Crystal record: Au2GeS3 (Imm2)

Au2GeS3 was derived from Cu2GeS3 (Cc) by replacing Cu by Au, then relaxing it anew from a structure of space group Imm2.

We optimised the atoms and lattice with plane-wave PBEsol in VASP, keeping the symmetry. For comparison we relaxed it with the machine-learned potential PET-OMat-S, r2SCAN (VASP) and SCAN (GPAW).

Computing times, on virtual CPUs of a shared Intel Xeon server
Method | k-points | One run
PBEsol (VASP) | 10×10×10 | not given
r2SCAN (VASP) | 10×10×10 | not given
SCAN (GPAW) | 10×10×10 | 11 min on 8 CPUs
PET-OMat-S | n/a | under 1 s on 1 CPU
One run is the wall time to compute the 6-atom cell from scratch, at fixed geometry with those k-points, plus any analysis of its bands, orbitals and charges, which differs between methods.

A machine-learned potential finds that this structure, once disturbed, distorts and gains at least 79 meV per atom. The formation energy's elemental references include the S8 molecule. The density of states is a broadened average over interpolated bands, and can be 20% or more from the value at the Fermi level itself.

Property | Method and value
Formation energy (eV/atom) | PBEsol gives −0.046, PET-OMat-S gives −0.043, r2SCAN gives −0.066
Volume per atom (Å³) | PBEsol gives 21.37, PET-OMat-S gives 22.63, r2SCAN gives 23.11, SCAN gives 22.49
Density of states at E_F (states/eV per atom) | PBEsol gives 0.25, r2SCAN gives 0.16, SCAN gives 0.16

It has no band gap in PBEsol, and the states at the Fermi level are mainly S p and Au d.

At 0 K, PET-OMat-S finds a vibration that is very soft or unstable. In PBEsol another structure, of space group Fdd2, lies 51 meV/atom lower.

The crystal is orthorhombic (Imm2). Its primitive cell in JSON:
{"lattice_angstrom": [[-4.0601, 0.0, 0.0], [0.0, 0.0, -5.553], [2.0301, -5.6858, -2.7765]], "species": ["S", "S", "S", "Au", "Au", "Ge"], "fractional": [[0.6653, 0.3285, 0.3307], [0.3347, 0.6592, 0.6693], [0.0, 0.0442, 0.0], [0.8445, 0.8744, 0.6891], [0.1555, 0.5635, 0.3109], [0.5, 0.2712, 0.0]]}